Monoclinic Pb8S2Se3Te3 from first principles

This crystal was built from Cd8S2Se3Te3 (Pm; itself made from CdSe by substitution) by replacing Cd by Pb.

VASP relaxed the cell in PBE, with PBE PAW potentials (S, Se, Te, Pb_d), a 450 eV cutoff, Gaussian smearing of 0.02 eV. That geometry also served for the hybrid PBE0@PBE (GPAW) and LDA (Quantum ESPRESSO).

Computing times, on virtual CPUs of a shared server
Method | k-points | One run
PBE (VASP) | 3×6×2 | not given
LDA (Quantum ESPRESSO) | 3×6×2 | not given
MS2 (GPAW) | 3×6×2 | 14 min on 8 CPUs
PBE0@PBE (GPAW) | 2×3×1 | 2.3 min on 6 CPUs
One run is the wall time to compute the 16-atom cell from scratch, at fixed geometry with those k-points, plus any analysis of its bands, orbitals and charges, which differs between methods.

The cell's proportions changed by 52% as it relaxed. A machine-learned potential finds that this structure, once disturbed, distorts and gains at least 72 meV per atom. The PBE0@PBE k-mesh misses a band edge, which was reached by a step of 0.37 eV along the PBE bands. Spin-orbit coupling is left out of the properties listed below, though the crystal holds Pb and Te. The formation energy's elemental references include the S8 molecule. In PBE, the conduction edge lies off the points of symmetry and was only roughly located, which at times puts the electron mass 10% or more off.

The crystal is monoclinic (Pm). Its primitive cell in extended XYZ format, in Å:
16
Lattice="10.3165 0 0.0203 0 4.6534 0 0.0229 0 12.8268" pbc="T T T"
S 3.348 0 9.125
S 6.875 0 12.206
Se 1.697 2.327 6.001
Se 6.843 0 6.007
Se 8.619 2.327 9.17
Pb 1.719 2.327 2.986
Pb 3.489 0 6.27
Pb 1.692 2.327 9.189
Pb 3.618 0 12.333
Pb 6.865 0 3.058
Pb 8.639 2.327 6.166
Pb 6.804 0 9.398
Pb 8.483 2.327 12.359
Te 3.673 0 2.701
Te 1.573 2.327 12.366
Te 8.816 2.327 2.726

Property | Method and value
Band gap (eV) | PBE gives 0.75, PBE0@PBE gives 1.76, LDA gives 0.63
Formation energy (eV/atom) | PBE gives −0.400
Volume per atom (Å³) | PBE gives 38.49
Harmonic-mean electron mass (m_e) | PBE gives 0.505

In PBE the gap is indirect; the valence edge is mainly Te p and Pb s; the conduction edge is mainly Pb p. The machine-learned potential PET-MAD-S 1.6 has no result, as it relaxes the crystal to another structure.